Crystal record: SrTiIrIn (F-43m)

SrTiIrIn was derived from MgTiIrIn (F-43m) by replacing Mg by Sr.

PBEsol: plane-wave DFT (Quantum ESPRESSO), gave the structure
HSE06: hybrid DFT (VASP), at the PBEsol geometry
PET-OMat-S: machine-learned potential, relaxed for itself
r2SCAN: meta-GGA DFT (GPAW), relaxed for itself

Computing times, on virtual CPUs of a shared Intel Xeon server
Method | k-points | One run
PBEsol (Quantum ESPRESSO) | 8×8×8 | 2.6 min on 1 CPU
r2SCAN (GPAW) | 8×8×8 | not given
r2SCANh (VASP) | 5×5×5 | not given
HSE06 (VASP) | 5×5×5 | not given
PET-OMat-S | n/a | under 1 s on 1 CPU
PBEsol+DMFT (w2dynamics) | 16×16×16 | not given
One run is the wall time to compute the 4-atom cell from scratch, at fixed geometry with those k-points, plus any analysis of its bands, orbitals and charges, which differs between methods. DMFT's k-points and times are for primitive cells, which can have fewer atoms, and one run covers its bands and all the iterations of its loop.

A machine-learned potential finds that this structure, once disturbed, distorts and gains at least 298 meV per atom. Spin-orbit coupling is left out of the properties listed below, though the crystal holds Ir.

{"space_group": "F-43m (No. 216)", "abc_angstrom": [6.739, 6.739, 6.739], "angles": [90, 90, 90], "sites": [["Sr", "4a", 0, 0, 0], ["Ti", "4c", 0.25, 0.25, 0.25], ["In", "4d", 0.25, 0.25, 0.75], ["Ir", "4b", 0, 0, 0.5]]}

Property | Method and value
Band gap (eV) | PBEsol gives 0.44, HSE06 gives 1.00, r2SCAN gives 0.64
Formation energy (eV/atom) | PBEsol gives −0.043, PET-OMat-S gives 0.007, r2SCAN gives −0.094
Volume per atom (Å³) | PBEsol gives 19.13, PET-OMat-S gives 20.10, r2SCAN gives 19.73
Harmonic-mean electron mass (m_e) | r2SCAN gives 1.192
Highest TO phonon at Γ (cm⁻¹) | PBEsol gives 202, PET-OMat-S gives 192, r2SCAN gives 203

In PBEsol the gap is indirect; the conduction edge is mainly Ti d. Dynamical mean-field theory (PBEsol+DMFT in w2dynamics; U = 3.7 eV and J = 0.57 eV on Ti d) describes the paramagnet at 600 K. Such results depend on U and J, and a gap is typically 0.6 eV off. The paramagnet is an insulator, whose states are 47% Ti d just below the gap and 71% just above. It has a gap of about 0.4 eV and no large unscreened d moment.

At 0 K, PBEsol finds no imaginary vibration at the zone centre, though PBEsol in the program VASP finds it unstable against strain.